Relaxed structures: Zr2GaC

Superlattices of Zr2GaC and Ti2GaC were built with (10-10) interfaces. Each has n planes of Zr and then n of Ti, and n was varied. Indices refer to the conventional cell of the ordered crystal (R3m). Each stands free: its atoms and lattice relaxed, so the two kinds of layer share one in-plane lattice. The two pure crystals are given unstrained, in the same structure.

Zr2GaC (R3m), relaxed in PBEsol:
{"group": "R3m", "cell": {"a": 3.285, "c": 21.321}, "sites": [["C", "3a", 0, 0, 0.6092], ["Ga", "3a", 0, 0, 0.4413], ["Zr", "3a", 0, 0, 0.0004], ["Zr", "3a", 0, 0, 0.2157]]}

ZrTiGaC (Pm), 1 + 1 superlattice, relaxed in PBEsol:
{"group": "Pm", "cell": {"a": 5.52, "b": 3.171, "c": 7.044, "beta": 105.19}, "sites": [["C", "1a", 0.6102, 0, 0.8283], ["C", "1b", 0.1101, 0.5, 0.8268], ["Ga", "1a", 0.3875, 0, 0.3236], ["Ga", "1b", 0.9896, 0.5, 0.3244], ["Ti", "1a", 0.223, 0, 0.6651], ["Ti", "1a", 0.9948, 0, 0.9832], ["Zr", "1b", 0.5076, 0.5, 0.017], ["Zr", "1b", 0.7104, 0.5, 0.6312]]}

ZrTiGaC (Pm), 2 + 2 superlattice, relaxed in r2SCAN:
{"group": "Pm", "cell": {"a": 7.859, "b": 3.191, "c": 10.137, "beta": 105.18}, "sites": [["C", "1a", 0.2269, 0, 0.3967], ["C", "1a", 0.7127, 0, 0.886], ["C", "1b", 0.4722, 0.5, 0.6489], ["C", "1b", 0.9648, 0.5, 0.1336], ["Ga", "1a", 0.3441, 0, 0.0243], ["Ga", "1a", 0.9081, 0, 0.5803], ["Ga", "1b", 0.1292, 0.5, 0.8079], ["Ga", "1b", 0.6407, 0.5, 0.3142], ["Ti", "1a", 0.4371, 0, 0.7781], ["Ti", "1a", 0.9815, 0, 0.9994], ["Ti", "1b", 0.2004, 0.5, 0.5349], ["Ti", "1b", 0.7442, 0.5, 0.7583], ["Zr", "1a", 0.5162, 0, 0.5048], ["Zr", "1a", 0.9339, 0, 0.2897], ["Zr", "1b", 0.2554, 0.5, 0.2433], ["Zr", "1b", 0.6652, 0.5, 0.0332]]}

ZrTiGaC (Pm), 2 + 2 superlattice, relaxed in PBEsol:
{"group": "Pm", "cell": {"a": 7.808, "b": 3.163, "c": 10.063, "beta": 105.31}, "sites": [["C", "1a", 0.2259, 0, 0.3974], ["C", "1a", 0.713, 0, 0.8858], ["C", "1b", 0.4721, 0.5, 0.6489], ["C", "1b", 0.9643, 0.5, 0.1338], ["Ga", "1a", 0.3469, 0, 0.027], ["Ga", "1a", 0.9078, 0, 0.58], ["Ga", "1b", 0.1298, 0.5, 0.8082], ["Ga", "1b", 0.6379, 0.5, 0.3115], ["Ti", "1a", 0.4372, 0, 0.7781], ["Ti", "1a", 0.9822, 0, 0.9992], ["Ti", "1b", 0.2005, 0.5, 0.5353], ["Ti", "1b", 0.7444, 0.5, 0.7578], ["Zr", "1a", 0.5161, 0, 0.5046], ["Zr", "1a", 0.9337, 0, 0.2896], ["Zr", "1b", 0.2548, 0.5, 0.244], ["Zr", "1b", 0.6662, 0.5, 0.0323]]}
